Orthorhombic Y6MnCoSn from first principles

The starting structure is that of Y6Co2Sn (Immm), with the Co on one of its sites replaced by Mn.

Method
VASP relaxed the atoms and the lattice in PBE, with PBE PAW potentials (Mn_pv, Co, Y_sv, Sn_d), a 520 eV cutoff, Gaussian smearing of 0.1 eV and 4×4×4 k-points along the computed cell's own vectors. The spins are collinear and spin–orbit coupling is left out, so no moment has an orbital part. An atom's moment is the part within a sphere round it, so the atoms' moments needn't add up to the cell's. In a test, such moments on V to Ni lay typically 0.2 to 0.4 μB from measured ordered moments. In a test, a search of spin orders like the one below ended with antiparallel spins for three in four known antiferromagnets, and with parallel ones for seven in eight ferromagnets.

Computing times, on virtual CPUs of a shared server
Method | k-points | Work | Runs | Total CPU time
PBE (VASP) | 4×4×4 | 1 cell of 18 atoms, relaxed | 4 | 6.8 h
A total includes any relaxation, mostly from another method's geometry, and further runs for band edges, spin states, other properties or references, whose cells and meshes can differ.

The PBE formation energy is against the pure elements, each relaxed by the same method, and has no fitted corrections. In a test on known compounds, such values lay typically 0.05 eV per atom from measured enthalpies, and over 0.18 in one case of ten. It doesn't show whether the crystal is stable against other compounds.

Structure
The crystal is orthorhombic, Immm (No. 71), with a = 9.499 Å, b = 9.574 Å, c = 10.176 Å. These and the sites are of the conventional cell, and the computed one has 18 atoms.

Element | Site | Position | Spin moment in PBE (μB)
Mn | 4g | 0, 0.3898, 0 | 1.25
Co | 4j | 1/2, 0, 0.1087 | 0.10
Y | 8l | 0, 0.2119, 0.2302 | 0.00
Y | 8n | 0.2871, 0.1894, 0 | −0.03
Y | 8m | 0.3007, 0, 0.3097 | −0.08
Sn | 2c | 0, 0, 1/2 | 0.01
Sn | 2a | 0, 0, 0 | −0.01

Results
Net spin moment of the 18-atom cell: PBE gives 2.25 μB
Formation energy: PBE gives −0.251 eV/atom
Volume: PBE gives 25.71 Å³ per atom

In PBE the state given has parallel spins, and no gap or one of under 0.1 eV. Its spins started with sizes of 4 μB on Mn and 2.5 μB on Co. The crystal was first relaxed from a start with parallel spins, and one other pattern of signs was then tried at that geometry. The first state is the one given. The other had antiparallel spins that cancel, and lay 26 meV per atom of Mn above it. An order that wasn't tried may lie lower. The relaxation kept the symmetry of the atoms and their starting spins. Any distortions of under 0.02 Å were then averaged out.